Relaxed structures: LaLuO3

The amount of Hf in LaLuO3 was varied, by putting it in place of one Lu atom (site 2 of 3) in cells of 45 and 30 atoms. In each cell the atoms and the lattice relaxed.

Hf substituting for Lu (site 2 of 3) in LaLuO3 (P3m1), 11.1% Hf, spin-polarized, relaxed in PBEsol (VASP):
{"group": "P31m", "cell": {"a": 6.484, "c": 17.601}, "sites": [["Hf", "1a", 0, 0, 0.5808], ["La", "1a", 0, 0, 0.2551], ["La", "1a", 0, 0, 0.9267], ["La", "2b", "1/3", "2/3", 0.2609], ["La", "2b", "1/3", "2/3", 0.9251], ["La", "3c", 0, 0.6717, 0.7417], ["Lu", "2b", "1/3", "2/3", 0.5715], ["Lu", "3c", 0, 0.6631, 0.0898], ["Lu", "3c", 0, 0.6778, 0.4217], ["O", "1a", 0, 0, 0.1138], ["O", "1a", 0, 0, 0.4639], ["O", "1a", 0, 0, 0.7846], ["O", "2b", "1/3", "2/3", 0.1162], ["O", "2b", "1/3", "2/3", 0.4477], ["O", "2b", "1/3", "2/3", 0.7759], ["O", "3c", 0, 0.2906, 0.6471], ["O", "3c", 0, 0.307, 0.3458], ["O", "3c", 0, 0.3367, 0.0068], ["O", "3c", 0, 0.661, 0.2136], ["O", "3c", 0, 0.6659, 0.8798], ["O", "3c", 0, 0.6663, 0.5471]]}

Hf substituting for Lu (site 2 of 3) in LaLuO3 (P3m1), 16.7% Hf, relaxed in PBEsol (VASP):
30
Lattice="1.8687 3.2367 0 -3.7374 0 0 0 0 34.9557" pbc="T T T"
La 0 2.158 1.424
O 0 0 2.203
O 0 2.158 3.969
La 0 0 4.66
O -1.869 1.079 6.234
Hf 0 2.158 7.459
O 0 0 7.745
O 0 2.158 9.52
Lu 0 0 9.985
O -1.869 1.079 11.364
La 0 2.158 12.862
O 0 0 13.637
O 0 2.158 15.351
Lu 0 0 15.834
O -1.869 1.079 17.264
La 0 2.158 18.734
O 0 0 19.513
O 0 2.158 21.274
La 0 0 21.97
O -1.869 1.079 23.563
Lu 0 2.158 24.886
O 0 0 25.44
O 0 2.158 27.118
Lu 0 0 27.602
O -1.869 1.079 29.032
La 0 2.158 30.505
O 0 0 31.281
O 0 2.158 32.996
Lu 0 0 33.478
O -1.869 1.079 34.909
